Crystal record: HfVW2 (F-43m)

This crystal was derived from NbVW2 (F-43m) by replacing Nb by Hf.

Structure relaxed by r2SCAN in our DFT code. Relaxed separately: the hybrid HSE06 (our DFT code).

Computing times, on virtual CPUs of a shared AMD EPYC server
Method | k-points | One run
r2SCAN (our DFT code) | 10×10×10 | 25 s on 1 CPU
rSCAN (VASP) | 10×10×10 | not given
HSE06 (our DFT code) | 8×8×8 | 38 s on 4 CPUs
HSEsol (our DFT code) | 8×8×8 | 59 s on 4 CPUs
PBEsol+DMFT (w2dynamics) | 16×16×16 | not given
One run is the wall time to compute the 4-atom cell from scratch, at fixed geometry with those k-points, plus any analysis of its bands, orbitals and charges, which differs between methods. DMFT's k-points and times are for primitive cells, which can have fewer atoms, and one run covers its bands and all the iterations of its loop.

The plasma energy is the unscreened one, from the bands' slopes on the Fermi surface, which was sampled on a fine grid of its own, and not on the k-mesh. It is not the plasmon's energy, which is shifted by transitions between bands. Among metals that have been measured, Drude fits to optical data mostly come within 10% of such values for simple and noble metals. They are up to about 40% lower for transition metals and their compounds, and lower still for strongly correlated ones. Spin-orbit coupling can matter with Hf and W: in tests on metals with 5d elements, it lowered the plasma energy by 5% typically and 17% at most. The resistivity is only the part that phonons cause in a perfect, ordered crystal, by the Boltzmann equation with harmonic phonons and no thermal expansion. ABINIT's is scaled to our DFT code's PBEsol plasma energy. In tests, half of 74 compounds measured 1.1 to 2 times r2SCAN's value, or 1.2 to 2.1 times PBEsol's, in part from their defects. A quarter measured more, carbides often several times as much, and a few about a third less than was computed. Spin-orbit coupling is left out, and can matter with Hf or W: in tests with Ta, W, Re, Ir and Pt, leaving it out put the resistivity 4 to 36% low. HSE06 tends to make a metal's bands too wide and its moments too large, so a GGA is often nearer to measurement.

The crystal is cubic (F-43m). Its primitive cell in POSCAR format:
HfVW2
1.0
0 3.1979 3.1979
3.1979 0 3.1979
3.1979 3.1979 0
V Hf W
1 1 2
Direct
0.75 0.75 0.75
0 0 0
0.5 0.5 0.5
0.25 0.25 0.25

Property | r2SCAN | HSE06
Formation energy (eV/atom) | 0.088 | 0.150
Volume per atom (Å³) | 16.35 | 16.30
Resistivity from phonons at 300 K (mean over directions), in μΩ cm | 14.6 | n/a
Drude plasma energy (mean over directions), in eV | 7.24 | n/a

It has no band gap in r2SCAN, and the states at the Fermi level are mainly V d and W d. It has none in HSE06 or HSEsol either. Dynamical mean-field theory (PBEsol+DMFT in w2dynamics; U = 4.9 eV and J = 0.64 eV on V d) describes the paramagnet at 600 K. Such results depend on U and J. The paramagnet is a Fermi liquid. It has a mass enhancement of 1.3 and no large unscreened d moment.

At 0 K, r2SCAN finds no imaginary vibration in a supercell of 256 atoms. In r2SCAN it is unstable against its elements.